Relaxed structures: YPtAl

Films of YPtAl with (010) faces were cut to different thicknesses. Each has the bulk's composition, and bare surfaces. The in-plane lattice was held at the bulk's, and all atoms relaxed.

YPtAl (Pnma), relaxed in r2SCAN (VASP):
{"group": "Pnma", "cell": {"a": 6.929, "b": 4.409, "c": 7.699}, "sites": [["Al", "4c", 0.1462, 0.25, 0.4344], ["Pt", "4c", 0.2242, 0.75, 0.6144], ["Y", "4c", 0.0257, 0.25, 0.8171]]}

YPtAl (Pnma), relaxed in PBEsol (VASP):
{"group": "Pnma", "cell": {"a": 6.857, "b": 4.374, "c": 7.676}, "sites": [["Al", "4c", 0.1477, 0.25, 0.4341], ["Pt", "4c", 0.226, 0.75, 0.6133], ["Y", "4c", 0.0256, 0.25, 0.817]]}

The (010) surface of YPtAl (Pnma), 4.4 Å film, relaxed in r2SCAN (VASP):
12
Lattice="7.6999 0 0 0 6.9286 0 0 0 15.1875" pbc="T T F"
Y 6.552 0.212 6.386
Y 4.998 3.676 6.386
Al 3.354 0.802 6.503
Al 0.496 4.267 6.503
Pt 1.126 1.849 6.868
Pt 2.724 5.313 6.868
Pt 4.976 1.615 8.319
Pt 6.574 5.08 8.319
Al 7.204 2.662 8.685
Al 4.345 6.126 8.685
Y 2.702 3.252 8.801
Y 1.148 6.717 8.801

The (010) surface of YPtAl (Pnma), 4.4 Å film, relaxed in PBEsol (VASP):
12
Lattice="7.6764 0 0 0 6.8571 0 0 0 15.1875" pbc="T T F"
Y 6.513 0.217 6.419
Y 5.002 3.646 6.419
Al 3.353 0.815 6.486
Al 0.485 4.243 6.486
Pt 1.115 1.831 6.856
Pt 2.724 5.259 6.856
Pt 4.953 1.598 8.331
Pt 6.562 5.027 8.331
Al 7.192 2.614 8.702
Al 4.323 6.043 8.702
Y 2.675 3.211 8.769
Y 1.163 6.64 8.769

The (010) surface of YPtAl (Pnma), 6.6 Å film, relaxed in r2SCAN (VASP):
18
Lattice="7.6999 0 0 0 6.9286 0 0 0 17.3749" pbc="T T F"
Y 6.393 0.194 6.537
Al 3.351 0.923 6.495
Y 5.157 3.658 6.537
Al 0.499 4.387 6.495
Pt 0.968 1.916 6.675
Pt 2.882 5.38 6.675
Pt 4.806 1.607 8.687
Al 7.175 2.53 8.687
Y 2.455 3.289 8.687
Pt 6.744 5.072 8.687
Al 4.374 5.995 8.687
Y 1.395 6.754 8.687
Pt 0.968 1.916 10.7
Pt 2.882 5.38 10.7
Y 6.393 0.194 10.837
Y 5.157 3.658 10.837
Al 3.351 0.923 10.88
Al 0.499 4.387 10.88

The (010) surface of YPtAl (Pnma), 6.6 Å film, relaxed in PBEsol (VASP):
18
Lattice="7.6764 0 0 0 6.8571 0 0 0 17.3749" pbc="T T F"
Al 3.33 0.93 6.499
Al 0.509 4.358 6.499
Y 6.363 0.197 6.581
Y 5.152 3.626 6.581
Pt 0.951 1.887 6.682
Pt 2.887 5.316 6.682
Pt 4.757 1.592 8.687
Al 7.151 2.48 8.687
Y 2.434 3.252 8.687
Pt 6.758 5.02 8.687
Al 4.364 5.909 8.687
Y 1.404 6.681 8.687
Pt 0.951 1.887 10.693
Pt 2.887 5.316 10.693
Y 6.363 0.197 10.794
Y 5.152 3.626 10.794
Al 3.33 0.93 10.876
Al 0.509 4.358 10.876

The (010) surface of YPtAl (Pnma), 8.7 Å film, relaxed in r2SCAN (VASP):
24
Lattice="7.6999 0 0 0 6.9286 0 0 0 19.5624" pbc="T T F"
Y 6.422 0.13 6.537
Al 3.343 0.846 6.488
Y 5.128 3.595 6.537
Al 0.507 4.31 6.488
Pt 0.996 1.849 6.688
Pt 2.854 5.314 6.688
Pt 4.75 1.547 8.627
Pt 6.8 5.011 8.627
Al 7.187 2.436 8.679
Y 2.428 3.268 8.736
Al 4.363 5.9 8.679
Y 1.422 6.732 8.736
Y 6.278 0.196 10.826
Y 5.272 3.661 10.826
Al 3.337 1.029 10.883
Pt 0.9 1.918 10.935
Al 0.513 4.493 10.883
Pt 2.95 5.382 10.935
Pt 4.846 1.615 12.874
Pt 6.704 5.079 12.874
Y 2.572 3.334 13.026
Y 1.278 6.798 13.026
Al 7.193 2.618 13.075
Al 4.357 6.083 13.075

The (010) surface of YPtAl (Pnma), 8.7 Å film, relaxed in PBEsol (VASP):
24
Lattice="7.6764 0 0 0 6.8571 0 0 0 19.5624" pbc="T T F"
Al 3.324 0.859 6.497
Al 0.514 4.288 6.497
Y 6.39 0.136 6.571
Y 5.125 3.564 6.571
Pt 0.978 1.825 6.704
Pt 2.861 5.254 6.704
Pt 4.724 1.541 8.639
Pt 6.791 4.969 8.639
Al 7.164 2.401 8.697
Y 2.419 3.233 8.735
Al 4.351 5.829 8.697
Y 1.419 6.662 8.735
Y 6.257 0.195 10.828
Y 5.257 3.624 10.828
Al 3.326 1.028 10.865
Pt 0.886 1.888 10.924
Al 0.512 4.456 10.865
Pt 2.953 5.316 10.924
Pt 4.816 1.603 12.858
Pt 6.699 5.032 12.858
Y 2.552 3.293 12.991
Y 1.287 6.721 12.991
Al 7.162 2.569 13.065
Al 4.352 5.998 13.065
